Relaxed structures: Sc6Ga2N

In Sc6Ga2N, one Ga atom in 8 was replaced by Zn, Cd or Hg. All runs used one cell of 36 atoms, in which the atoms and the lattice relaxed.

Sc6Ga2N (Fm-3m), relaxed in r2SCAN+SOC:
{"group": "Fm-3m", "cell": {"a": 8.774}, "sites": [["Ga", "8c", 0.25, 0.25, 0.25], ["N", "4a", 0, 0, 0], ["Sc", "24e", 0, 0, 0.2461]]}

Sc6Ga2N (Fm-3m), relaxed in HSE12s:
{"group": "Fm-3m", "cell": {"a": 8.803}, "sites": [["Ga", "8c", 0.25, 0.25, 0.25], ["N", "4a", 0, 0, 0], ["Sc", "24e", 0, 0, 0.2454]]}

Zn substituting for Ga in Sc6Ga2N (Fm-3m), 1 in 8, relaxed in r2SCAN:
{"group": "P-43m", "cell": {"a": 8.776}, "sites": [["Ga", "1b", 0.5, 0.5, 0.5], ["Ga", "3c", 0, 0.5, 0.5], ["Ga", "3d", 0, 0, 0.5], ["N", "4e", 0.2502, 0.2502, 0.2502], ["Sc", "12i", 0.0043, 0.2499, 0.2499], ["Sc", "12i", 0.2498, 0.2498, 0.4964], ["Zn", "1a", 0, 0, 0]]}

Zn substituting for Ga in Sc6Ga2N (Fm-3m), 1 in 8, relaxed in PBEsol:
{"group": "P-43m", "cell": {"a": 8.69}, "sites": [["Ga", "1b", 0.5, 0.5, 0.5], ["Ga", "3c", 0, 0.5, 0.5], ["Ga", "3d", 0, 0, 0.5], ["N", "4e", 0.2504, 0.2504, 0.2504], ["Sc", "12i", 0.0042, 0.25, 0.25], ["Sc", "12i", 0.2499, 0.2499, 0.4967], ["Zn", "1a", 0, 0, 0]]}

Zn substituting for Ga in Sc6Ga2N (Fm-3m), 1 in 8, relaxed in r2SCAN+SOC:
{"group": "P-43m", "cell": {"a": 8.775}, "sites": [["Ga", "1b", 0.5, 0.5, 0.5], ["Ga", "3c", 0, 0.5, 0.5], ["Ga", "3d", 0, 0, 0.5], ["N", "4e", 0.2503, 0.2503, 0.2503], ["Sc", "12i", 0.0044, 0.2499, 0.2499], ["Sc", "12i", 0.2499, 0.2499, 0.4964], ["Zn", "1a", 0, 0, 0]]}

Zn substituting for Ga in Sc6Ga2N (Fm-3m), 1 in 8, relaxed in HSE06:
{"group": "P-43m", "cell": {"a": 8.795}, "sites": [["Ga", "1b", 0.5, 0.5, 0.5], ["Ga", "3c", 0, 0.5, 0.5], ["Ga", "3d", 0, 0, 0.5], ["N", "4e", 0.2502, 0.2502, 0.2502], ["Sc", "12i", 0.0052, 0.2508, 0.2508], ["Sc", "12i", 0.249, 0.249, 0.4955], ["Zn", "1a", 0, 0, 0]]}

Zn substituting for Ga in Sc6Ga2N (Fm-3m), 1 in 8, relaxed in HSE12s:
{"group": "P-43m", "cell": {"a": 8.808}, "sites": [["Ga", "1b", 0.5, 0.5, 0.5], ["Ga", "3c", 0, 0.5, 0.5], ["Ga", "3d", 0, 0, 0.5], ["N", "4e", 0.2501, 0.2501, 0.2501], ["Sc", "12i", 0.005, 0.2505, 0.2505], ["Sc", "12i", 0.2495, 0.2495, 0.4957], ["Zn", "1a", 0, 0, 0]]}

Cd substituting for Ga in Sc6Ga2N (Fm-3m), 1 in 8, relaxed in r2SCAN:
{"group": "P-43m", "cell": {"a": 8.799}, "sites": [["Cd", "1a", 0, 0, 0], ["Ga", "1b", 0.5, 0.5, 0.5], ["Ga", "3c", 0, 0.5, 0.5], ["Ga", "3d", 0, 0, 0.5], ["N", "4e", 0.2504, 0.2504, 0.2504], ["Sc", "12i", 0.0046, 0.2527, 0.2527], ["Sc", "12i", 0.2501, 0.2501, 0.4963]]}

Cd substituting for Ga in Sc6Ga2N (Fm-3m), 1 in 8, relaxed in PBEsol:
{"group": "P-43m", "cell": {"a": 8.712}, "sites": [["Cd", "1a", 0, 0, 0], ["Ga", "1b", 0.5, 0.5, 0.5], ["Ga", "3c", 0, 0.5, 0.5], ["Ga", "3d", 0, 0, 0.5], ["N", "4e", 0.2506, 0.2506, 0.2506], ["Sc", "12i", 0.0046, 0.2526, 0.2526], ["Sc", "12i", 0.2502, 0.2502, 0.4966]]}

Cd substituting for Ga in Sc6Ga2N (Fm-3m), 1 in 8, relaxed in r2SCAN+SOC:
{"group": "P-43m", "cell": {"a": 8.798}, "sites": [["Cd", "1a", 0, 0, 0], ["Ga", "1b", 0.5, 0.5, 0.5], ["Ga", "3c", 0, 0.5, 0.5], ["Ga", "3d", 0, 0, 0.5], ["N", "4e", 0.2505, 0.2505, 0.2505], ["Sc", "12i", 0.0047, 0.2527, 0.2527], ["Sc", "12i", 0.2501, 0.2501, 0.4963]]}

Cd substituting for Ga in Sc6Ga2N (Fm-3m), 1 in 8, relaxed in HSE06:
{"group": "P-43m", "cell": {"a": 8.814}, "sites": [["Cd", "1a", 0, 0, 0], ["Ga", "1b", 0.5, 0.5, 0.5], ["Ga", "3c", 0, 0.5, 0.5], ["Ga", "3d", 0, 0, 0.5], ["N", "4e", 0.2504, 0.2504, 0.2504], ["Sc", "12i", 0.0054, 0.2535, 0.2535], ["Sc", "12i", 0.2489, 0.2489, 0.4955]]}

Cd substituting for Ga in Sc6Ga2N (Fm-3m), 1 in 8, relaxed in HSE12s:
{"group": "P-43m", "cell": {"a": 8.827}, "sites": [["Cd", "1a", 0, 0, 0], ["Ga", "1b", 0.5, 0.5, 0.5], ["Ga", "3c", 0, 0.5, 0.5], ["Ga", "3d", 0, 0, 0.5], ["N", "4e", 0.2504, 0.2504, 0.2504], ["Sc", "12i", 0.0053, 0.2531, 0.2531], ["Sc", "12i", 0.2495, 0.2495, 0.4955]]}

Hg substituting for Ga in Sc6Ga2N (Fm-3m), 1 in 8, relaxed in r2SCAN:
{"group": "P-43m", "cell": {"a": 8.789}, "sites": [["Ga", "1b", 0.5, 0.5, 0.5], ["Ga", "3c", 0, 0.5, 0.5], ["Ga", "3d", 0, 0, 0.5], ["Hg", "1a", 0, 0, 0], ["N", "4e", 0.2504, 0.2504, 0.2504], ["Sc", "12i", 0.0044, 0.2517, 0.2517], ["Sc", "12i", 0.2497, 0.2497, 0.4963]]}

Hg substituting for Ga in Sc6Ga2N (Fm-3m), 1 in 8, relaxed in PBEsol:
{"group": "P-43m", "cell": {"a": 8.704}, "sites": [["Ga", "1b", 0.5, 0.5, 0.5], ["Ga", "3c", 0, 0.5, 0.5], ["Ga", "3d", 0, 0, 0.5], ["Hg", "1a", 0, 0, 0], ["N", "4e", 0.2505, 0.2505, 0.2505], ["Sc", "12i", 0.0044, 0.2517, 0.2517], ["Sc", "12i", 0.2499, 0.2499, 0.4966]]}

Hg substituting for Ga in Sc6Ga2N (Fm-3m), 1 in 8, relaxed in r2SCAN+SOC:
{"group": "P-43m", "cell": {"a": 8.786}, "sites": [["Ga", "1b", 0.5, 0.5, 0.5], ["Ga", "3c", 0, 0.5, 0.5], ["Ga", "3d", 0, 0, 0.5], ["Hg", "1a", 0, 0, 0], ["N", "4e", 0.2504, 0.2504, 0.2504], ["Sc", "12i", 0.0045, 0.2515, 0.2515], ["Sc", "12i", 0.2497, 0.2497, 0.4963]]}

Hg substituting for Ga in Sc6Ga2N (Fm-3m), 1 in 8, relaxed in HSE06:
{"group": "P-43m", "cell": {"a": 8.804}, "sites": [["Ga", "1b", 0.5, 0.5, 0.5], ["Ga", "3c", 0, 0.5, 0.5], ["Ga", "3d", 0, 0, 0.5], ["Hg", "1a", 0, 0, 0], ["N", "4e", 0.2504, 0.2504, 0.2504], ["Sc", "12i", 0.0051, 0.2525, 0.2525], ["Sc", "12i", 0.2484, 0.2484, 0.4955]]}

Hg substituting for Ga in Sc6Ga2N (Fm-3m), 1 in 8, relaxed in HSE12s:
{"group": "P-43m", "cell": {"a": 8.817}, "sites": [["Ga", "1b", 0.5, 0.5, 0.5], ["Ga", "3c", 0, 0.5, 0.5], ["Ga", "3d", 0, 0, 0.5], ["Hg", "1a", 0, 0, 0], ["N", "4e", 0.2503, 0.2503, 0.2503], ["Sc", "12i", 0.005, 0.2521, 0.2521], ["Sc", "12i", 0.249, 0.249, 0.4955]]}
